Relaxed structures: Hf2ReIr

One point defect at a time was put into Hf2ReIr: Ir-on-Re antisite; O interstitial. The perfect cell has 32 atoms. Its lattice was held, and the atoms relaxed.

Hf2ReIr (Fm-3m), relaxed in PBEsol (VASP):
{"group": "Fm-3m", "cell": {"a": 6.465}, "sites": [["Hf", "8c", 0.25, 0.25, 0.25], ["Ir", "4b", 0, 0, 0.5], ["Re", "4a", 0, 0, 0]]}

A neutral Ir-on-Re antisite in Hf2ReIr (Fm-3m), 32-atom cell, relaxed in PBEsol (VASP):
{"group": "Fm-3m", "cell": {"a": 12.93}, "sites": [["Hf", "32f", 0.1247, 0.1247, 0.3753], ["Hf", "32f", 0.1255, 0.1255, 0.1255], ["Ir", "4a", 0, 0, 0], ["Ir", "8c", 0.25, 0.25, 0.25], ["Ir", "24e", 0, 0, 0.2498], ["Re", "4b", 0, 0, 0.5], ["Re", "24d", 0, 0.25, 0.25]]}

A neutral O interstitial in Hf2ReIr (Fm-3m), 32-atom cell, relaxed in PBEsol (VASP):
33
Lattice="0 6.4648 6.4648 6.4648 0 6.4648 6.4648 6.4648 0" pbc="T T T"
Re 3.257 3.236 0.024
Hf 1.66 1.619 1.636
Hf 4.893 4.893 1.597
O 3.258 1.608 3.232
Re 0.048 3.235 3.232
Re 6.465 3.236 3.232
Ir 3.257 3.605 3.232
Ir 6.506 6.458 3.232
Hf 4.854 1.619 4.829
Hf 4.873 8.083 4.849
Hf 8.125 8.084 4.829
Hf 8.09 4.811 4.864
Hf 1.621 4.893 4.868
Hf 4.893 4.893 4.868
Re 3.257 3.236 6.441
Ir 9.722 6.458 6.448
Re 6.489 0.027 6.465
Ir 6.489 3.206 6.465
Ir 3.257 6.458 6.482
Re 6.489 6.492 6.465
Ir 6.489 9.671 6.465
Hf 4.888 4.811 8.066
Hf 8.086 4.893 8.061
Hf 4.854 8.084 8.101
Hf 8.105 8.083 8.081
Hf 11.338 8.083 8.081
Hf 8.09 11.276 8.066
Ir 6.473 6.458 9.697
Re 9.722 6.52 9.697
Ir 9.722 9.622 9.697
Re 9.722 12.554 9.697
Hf 8.105 8.083 11.314
Hf 11.353 11.276 11.328
